Computed properties of Sn2VTe3S2Se (P3m1)

This crystal was derived from Sn2PtS5Se (P3m1; itself made from SnS2 by substitution) by replacing 60% of the S by Te in an ordered pattern, then replacing Pt by V.

Method
Structure relaxed by PBE+D3(BJ) in the program GPAW.

Computing times, on virtual CPUs of a shared server
Method | k-points | One run
PBE+D3(BJ) (GPAW) | 10×10×2 | 2.8 min on 6 CPUs
One run is the wall time to compute the 9-atom cell from scratch, at fixed geometry with those k-points, plus any analysis of its bands, orbitals and charges, which differs between methods.

A machine-learned potential finds that this structure, once disturbed, distorts and gains at least 5 meV per atom. The density of states is a broadened average over interpolated bands, and can be 20% or more from the value at the Fermi level itself. The formation energy's elemental references include the S8 molecule. The spins were started parallel, and another order may lie lower.

Structure
data_Sn2VTe3S2Se
_symmetry_space_group_name_H-M 'P3m1'
_symmetry_Int_Tables_number 156
_cell_length_a 3.754
_cell_length_b 3.754
_cell_length_c 18.323
_cell_angle_alpha 90
_cell_angle_beta 90
_cell_angle_gamma 120
loop_
_atom_site_label
_atom_site_fract_x
_atom_site_fract_y
_atom_site_fract_z
Te1 0.3333 0.6667 0.1078
S1 0.6667 0.3333 0.2667
Te2 0.3333 0.6667 0.4175
S2 0.6667 0.3333 0.5689
Te3 0.3333 0.6667 0.7566
Se1 0.6667 0.3333 0.9114
Sn1 0 0 0.0013
Sn2 0 0 0.649
V1 0 0 0.3208

Properties
Method | Formation energy (eV/atom) | Spin moment per atom (μB) | Volume per atom (Å³) | Density of states at E_F (states/eV per atom)
PBE+D3(BJ) | −0.311 | 0.14 | 24.84 | 0.64

It has no band gap in PBE+D3(BJ), and the states at the Fermi level are mainly V d and Te p.